Computed properties of ScCu2InO4 (C2/m)

The starting structure is that of CuInO2 (R-3m), with half of the In replaced by Sc in one ordered arrangement.

The geometry is from PBEsol (VASP, 520 eV cutoff) under symmetry constraints. Single-point runs followed with local-orbital PBEsol+U (SIESTA; U = 5.5 eV on Cu 3d). Values from the machine-learned potential MACE-MPA-0+D3(BJ) follow a separate relaxation.

Computing times, on virtual CPUs of a shared server
Method | k-points | One run
PBEsol (VASP) | 8×8×5 | not given
PBEsol+U (SIESTA) | 8×8×5 | 2.1 min on 4 CPUs
MACE-MPA-0+D3(BJ) | n/a | under 1 s on 1 CPU
One run is the wall time to compute the 8-atom cell from scratch, at fixed geometry with those k-points, plus any analysis of its bands, orbitals and charges, which differs between methods.

Monoclinic, C2/m (No. 12), with a = 11.592 Å, b = 3.256 Å, c = 5.670 Å, β = 99.6°
O 4i (0.0899, 0, 0.188), 4i (0.4083, 0, 0.295)
Sc 2b (0, 1/2, 0)
Cu 4i (0.2488, 0, 0.231)
In 2c (0, 0, 1/2)

Sc has 6 O at 2.12 to 2.13 Å; In has 6 O at 2.17 to 2.20 Å.

Band gap (eV): PBEsol gives 1.15, PBEsol+U gives 1.30
Formation energy (eV/atom): PBEsol gives −1.790, MACE-MPA-0+D3(BJ) gives −1.865
Volume per atom (Å³): PBEsol gives 13.19, MACE-MPA-0+D3(BJ) gives 13.41
Bulk modulus (GPa): PBEsol gives 139, MACE-MPA-0+D3(BJ) gives 130
Harmonic-mean electron mass (m_e): PBEsol gives 0.505, PBEsol+U gives 0.470
Shear modulus (GPa): PBEsol gives 39, MACE-MPA-0+D3(BJ) gives 36
Debye temperature from elasticity (K): PBEsol gives 377, MACE-MPA-0+D3(BJ) gives 364
Highest TO phonon at Γ (cm⁻¹): PBEsol gives 676, MACE-MPA-0+D3(BJ) gives 654

In PBEsol the gap is indirect; the valence edge is mainly Cu d.

At 0 K, PBEsol finds no imaginary vibration at the zone centre.